Computed properties of MnPtO3 (R-3)

This crystal was modelled from NiPtO3 (R-3) by replacing Ni by Mn.

Method
The geometry is from r2SCAN (our DFT code, 500 eV cutoff) under symmetry constraints. Single-point runs followed with the hybrid HSE06 (our DFT code). Values from PBEsol (VASP) follow a separate relaxation.

Computing times, on virtual CPUs of a shared AMD EPYC server
Method | k-points | One run
r2SCAN (our DFT code) | 8×8×8 | 3 min on 1 CPU
r2SCAN (VASP) | 8×8×8 | not given
PBEsol (VASP) | 8×8×8 | not given
TASK (VASP) | 8×8×8 | not given
RS-DDH (VASP) | 4×4×4 | not given
HSE06 (our DFT code) | 8×8×8 | 71 s on 16 CPUs
HSE06 (VASP) | 4×4×4 | not given
PBEsol+DMFT (w2dynamics) | 8×8×8 | not given
One run is the wall time to compute the 10-atom cell from scratch, at fixed geometry with those k-points, plus any analysis of its bands, orbitals and charges, which differs between methods. One run of RS-DDH (VASP) leaves out the run for its permittivity. DMFT's k-points and times are for primitive cells, which can have fewer atoms, and one run covers its bands and all the iterations of its loop.

Spin-orbit coupling is left out of the properties listed below, though the crystal holds Pt. The formation energy's elemental references include antiferromagnetic fcc Mn. Bulk MnPtO3 was computed with one antiparallel order, which can lower its symmetry. At its relaxed geometry under PBEsol, the parallel order ends about 90 meV per magnetic atom higher, and no other order was tried.

Structure
The crystal is trigonal (R-3). Its primitive cell in fractional coordinates:
a, b, c = 5.605, 5.605, 5.605 Å; α, β, γ = 56.12°, 56.12°, 56.12°
O 0.0598 0.4455 0.7318
O 0.9402 0.5545 0.2682
O 0.4455 0.7318 0.0598
O 0.5545 0.2682 0.9402
O 0.7318 0.0598 0.4455
O 0.2682 0.9402 0.5545
Mn 0.8641 0.8641 0.8641
Mn 0.1359 0.1359 0.1359
Pt 0.6594 0.6594 0.6594
Pt 0.3406 0.3406 0.3406

Properties
Band gap (eV): r2SCAN gives 1.26, HSE06 gives 2.72, PBEsol gives 0.58
Formation energy (eV/atom): r2SCAN gives −1.174, PBEsol gives −0.921
Volume per atom (Å³): r2SCAN gives 11.34, PBEsol gives 11.10
Harmonic-mean electron mass (m_e): r2SCAN gives 2.049, HSE06 gives 2.023, PBEsol gives 2.249

In r2SCAN the gap is indirect; the valence edge is mainly Mn d and O p; the conduction edge is mainly Pt d and O p. TASK in the program GPAW has no result, as it didn't converge within the allowed steps. Dynamical mean-field theory (PBEsol+DMFT in w2dynamics; U = 6.8 eV and J = 0.76 eV on Mn d; a static U of 8 eV on O p) describes the paramagnet at 600 K. Such results depend on U and J, and a gap is typically 0.6 eV off. The paramagnet is an insulator, whose states are 22% Mn d just below the gap and 3% just above. It has a gap of about 2.1 eV and unscreened d moments of up to 4.8 μB.

Stability
At 0 K, the machine-learned potential CHGNet 0.3.0 finds no imaginary vibration in a supercell of 80 atoms.